Relaxed structures: WMoSi4

In WMoSi4, every Mo atom was replaced by V or Nb. Each began in the structure of WMoSi4, and the atoms and the lattice relaxed within its symmetry.

WVSi4 (I41/amd), relaxed in PBEsol (Quantum ESPRESSO):
{"group": "I4_1/amd", "origin": 2, "cell": {"a": 4.473, "c": 15.561}, "sites": [["Si", "8e", 0, 0.25, 0.0441], ["Si", "8e", 0, 0.25, 0.2096], ["V", "4b", 0, 0.25, 0.375], ["W", "4a", 0, 0.25, 0.875]]}
